Relaxed structures: MnFe2F8

Films of MnFe2F8 with (101) faces were cut to different thicknesses. Each has the bulk's composition, and bare surfaces. Indices refer to the conventional cell of the ordered crystal (I-42m). The in-plane lattice was held at the bulk's, and all atoms relaxed.

MnFe2F8 (I-42m), spin-polarized, not the ground state, relaxed in PBEsol:
{"group": "I-42m", "cell": {"a": 4.699, "c": 11.078}, "sites": [["F", "8i", 0.2021, 0.2021, 0.1881], ["F", "8i", 0.2217, 0.2217, 0.4326], ["Fe", "4e", 0, 0, 0.3223], ["Mn", "2a", 0, 0, 0]]}

The (101) surface of MnFe2F8 (I-42m), 4.3 Å film, spin-polarized, not the ground state, relaxed in r2SCAN:
11
Lattice="6.6086 0.0583 0 -1.7091 4.377 0 0 0 16.376" pbc="T T F"
F 3.974 2.448 5.797
F -0.186 3.663 6.557
Fe 5.21 2.34 7.043
F 0.11 1.342 7.615
F 4.28 0.613 7.744
Mn 1.845 0.453 8.188
F 4.846 3.357 8.632
F 2.519 2.283 8.761
Fe 2.992 3.996 9.333
F 1.165 4.19 9.819
F 5.536 0.536 10.579

The (101) surface of MnFe2F8 (I-42m), 4.3 Å film, spin-polarized, not the ground state, relaxed in PBEsol:
11
Lattice="6.4592 0.0001 0 -1.7091 4.3768 0 0 0 16.376" pbc="T T F"
F 3.912 2.592 5.785
F 0.047 3.658 6.805
Fe 5.09 2.262 7.043
F 0.278 1.29 7.355
F 4.187 0.601 7.733
Mn 1.765 0.525 8.188
F 4.682 3.317 8.643
F 2.339 2.095 9.021
Fe 2.892 3.926 9.333
F 0.905 3.993 9.571
F 5.245 0.59 10.591

The (101) surface of MnFe2F8 (I-42m), 4.3 Å film, spin-polarized, not the ground state, relaxed in HSE06:
11
Lattice="6.7001 0.0962 0 -1.7077 4.3732 0 0 0 16.376" pbc="T T F"
F 4.187 2.39 5.682
F -0.187 3.692 6.576
Fe 5.312 2.382 7.024
F 0.123 1.392 7.645
F 4.387 0.696 7.789
Mn 1.86 0.497 8.188
F 4.86 3.401 8.587
F 2.531 2.332 8.731
Fe 3.037 4.013 9.352
F 1.201 4.235 9.8
F 5.567 0.409 10.694

The (101) surface of MnFe2F8 (I-42m), 8.7 Å film, spin-polarized, not the ground state, relaxed in r2SCAN:
22
Lattice="6.6086 0.0583 0 -1.7091 4.377 0 0 0 20.7017" pbc="T T F"
F 4.655 2.346 5.701
F 0.46 0.962 6.953
Fe 5.68 2.241 7.123
F 0.498 3.457 7.123
F 4.424 0.793 8.046
Mn 2.176 0.827 8.138
F 4.815 3.382 8.412
F 2.419 2.646 9.063
Fe 3.497 4.124 9.583
F -0.251 1.394 9.662
F 0.178 4.111 9.919
F 4.056 0.581 10.783
F 4.504 3.25 11.039
Fe -0.102 2.718 11.118
F 1.692 2.362 11.639
F 6.04 1.338 12.29
Mn 3.104 1.189 12.564
F -0.236 4.017 12.656
F 2.555 4.26 13.579
Fe 4.468 4.29 13.579
F 4.273 2.451 13.748
F 0.251 0.626 15

The (101) surface of MnFe2F8 (I-42m), 8.7 Å film, spin-polarized, not the ground state, relaxed in PBEsol:
22
Lattice="6.4592 0.0001 0 -1.7091 4.3768 0 0 0 20.7017" pbc="T T F"
F 4.579 2.101 5.687
F 0.619 1.157 7.053
F 0.445 3.612 7.078
Fe 5.49 2.19 7.183
F 4.157 0.72 8.082
Mn 2.179 0.793 8.077
F 4.529 3.381 8.3
F 2.26 2.413 9.004
F -0.322 1.383 9.622
Fe 3.349 4.048 9.654
F 0.205 4.067 9.747
F 3.93 0.477 10.955
Fe -0.079 2.71 11.047
F 4.427 3.237 11.08
F 1.83 2.245 11.698
F -0.494 1.42 12.401
Mn 2.987 1.109 12.625
F -0.127 4.092 12.62
Fe 4.356 4.27 13.519
F 3.888 2.433 13.649
F 2.353 4.357 13.624
F 0.336 0.444 15.015

The (101) surface of MnFe2F8 (I-42m), 13.0 Å film, spin-polarized, not the ground state, relaxed in r2SCAN:
33
Lattice="6.6086 0.0583 0 -1.7091 4.377 0 0 0 25.0274" pbc="T T F"
F 4.588 2.23 5.677
F 0.478 3.45 6.942
F 0.457 0.948 6.978
Fe 5.678 2.223 7.054
Mn 2.219 0.742 8.086
F 4.46 0.75 8.085
F 4.865 3.341 8.366
F 2.472 2.583 8.952
Fe 3.529 4.039 9.574
F -0.2 1.238 9.773
F 0.279 3.964 9.812
F 4.155 0.386 10.911
F 4.574 3.038 10.93
Fe -0.024 2.663 11.117
F 1.766 2.243 11.489
F 6.02 1.416 12.52
Mn 3.444 1.539 12.514
F -0.077 4.08 12.508
F 4.2 3.194 13.539
Fe 0.333 0.28 13.91
F 3.702 0.209 14.116
F 1.596 1.875 14.097
F 5.837 1.09 15.215
F -0.282 3.728 15.255
Fe 1.687 3.319 15.454
F 3.451 2.965 16.076
F 1.177 1.901 16.662
F 3.231 0.27 16.943
Mn 4.884 1.782 16.942
Fe 1.336 0.528 17.974
F -0.569 3.07 18.049
F 6.038 0.577 18.085
F 2.134 1.271 19.351

The (101) surface of MnFe2F8 (I-42m), 13.0 Å film, spin-polarized, not the ground state, relaxed in PBEsol:
33
Lattice="6.4592 0.0001 0 -1.7091 4.3768 0 0 0 25.0274" pbc="T T F"
F 4.602 1.938 5.786
F 0.637 1.079 7.012
F 0.404 3.505 7.111
Fe 5.471 2.048 7.308
F 4.088 0.619 8.118
Mn 2.126 0.677 8.068
F 4.479 3.353 8.272
F 2.231 2.311 8.878
F -0.38 1.332 9.581
Fe 3.294 3.949 9.663
F 0.171 3.994 9.726
F 3.949 0.352 10.987
F 4.393 2.976 10.976
Fe -0.079 2.644 11.11
F 1.744 2.211 11.414
F 5.861 1.332 12.497
Mn 3.336 1.546 12.514
F -0.085 4.054 12.53
F 4.056 3.114 13.613
Fe 0.352 0.291 13.918
F 3.694 0.252 14.041
F 1.59 1.881 14.051
F 5.713 1.114 15.301
Fe 1.738 3.341 15.364
F -0.246 3.907 15.446
F 3.63 2.857 16.149
F 1.271 2.1 16.755
F 3.411 0.354 16.909
Mn 4.814 1.727 16.959
Fe 1.425 0.468 17.72
F 5.873 0.597 17.916
F -0.822 3.032 18.015
F 2.139 0.976 19.241
